Orthorhombic SbGaO3 from first principles

This crystal was derived from BiInO3 (Pnma) by replacing Bi by Sb, then replacing In by Ga.

VASP relaxed the cell in r2SCAN, with PBE PAW potentials (O, Ga_d, Sb), a 520 eV cutoff, Gaussian smearing of 0.1 eV. That geometry also served for the hybrid HSE06 (VASP). A copy was also relaxed with PBEsol (VASP) and the machine-learned potential PET-OMat-S.

Computing times, on virtual CPUs of a shared Intel Xeon server
Method | k-points | One run
r2SCAN (VASP) | 6×4×6 | 2.6 min on 16 CPUs
PBEsol (VASP) | 6×4×6 | 3 min on 4 CPUs
LAK (VASP) | 6×4×6 | 5.1 min on 6 CPUs
MS-PBEl (VASP) | 6×4×6 | 3.7 min on 6 CPUs
HSE06 (VASP) | 3×3×4 | 38 min on 16 CPUs
sX-LDA (VASP) | 3×2×3 | 16 min on 16 CPUs
HSE06+BSE (VASP) | 4×3×5 | 17 min on 16 CPUs
PET-OMat-S | n/a | under 1 s on 1 CPU
One run is the wall time to compute the 20-atom cell from scratch, at fixed geometry with those k-points, plus any analysis of its bands, orbitals and charges, which differs between methods. Semilocal runs correct the energies, forces and stresses of sX-LDA (VASP) for a coarse k-mesh, and a single run's time leaves them out. The time of a method with +BSE in its name includes its semilocal bands and screening, but not the run whose gap it borrows.

A machine-learned potential finds that this structure, once disturbed, distorts and gains at least 124 meV per atom. Spin-orbit coupling is left out of the properties listed below, though the crystal holds Sb. Optical values are for the mean permittivity over polarisations, from direct transitions, broadened by 0.1 eV or more, and lack excitons, local fields and phonons. They have a k-mesh of their own (8×6×8), which can leave them a few per cent off. For HSE06 they come from the transitions of r2SCAN, all moved by the difference between the direct gaps, which can jump by a few tenths of an eV where that gap changes its k-point or its bands. The onset of absorption is not the band gap. In tests on known crystals, it was typically 23% too low in PBEsol and 8% too low in r2SCAN, but 9% too high with the hybrid HSE06. In tests on transparent crystals, the index at 589 nm was typically 11% too high in PBEsol and 6% too high in r2SCAN, and 3 or 4% off with the hybrid HSE06. In tests on known crystals, the index and extinction at 193 nm were typically 0.1 off, and at times 0.6. A method whose gap is too narrow can find absorption in a crystal that is really transparent at that wavelength.

Property | r2SCAN | HSE06 | PBEsol | PET-OMat-S
Band gap (eV) | 2.46 | 3.21 | 2.11 | n/a
Formation energy (eV/atom) | −1.560 | n/a | −1.522 | n/a
Volume per atom (Å³) | 11.45 | n/a | 11.34 | 11.81
Onset of strong absorption (10 per μm), in eV | 3.08 | 3.79 | 2.60 | n/a
Reflectance at 589 nm (%) | 20.8 | 17.9 | 26.7 | n/a
Refractive index at 589 nm | 2.67 | 2.47 | 3.13 | n/a
Extinction coefficient at 193 nm | 1.65 | 1.33 | 1.73 | n/a
Bulk modulus (GPa) | n/a | n/a | n/a | 146

In r2SCAN the gap is indirect; the valence edge is mainly O p and Sb s; the conduction edge is mainly Ga s and Sb p. Excitons were added by the Bethe-Salpeter equation (HSE06+BSE, in VASP), on r2SCAN bands moved rigidly to the gap of HSE06. The equation's k-mesh and limited bands can put its refractive index 5% off, or 10% near the absorption edge. HSE06's gap is often 1 to 3 eV too narrow in a wide-gap crystal, and about 1 eV in a thin film, which puts the excitons too low by as much, and an index up to 15% too high. In HSE06+BSE, the mean refractive index at 589 nm is 2.69.

At 0 K, PET-OMat-S finds it unstable, with imaginary vibration at the zone centre (down to 76i cm⁻¹).

The crystal is orthorhombic, Pnma (No. 62), with a = 5.697 Å, b = 7.640 Å, c = 5.263 Å. Its sites are O 4c (0.023, 3/4, 0.120), 8d (0.308, 0.048, 0.165); Ga 4a (0, 0, 0); Sb 4c (0.028, 1/4, 0.490). Ga has 6 O at 1.99 to 2.11 Å; Sb has 3 O at 2.08 to 2.15 Å.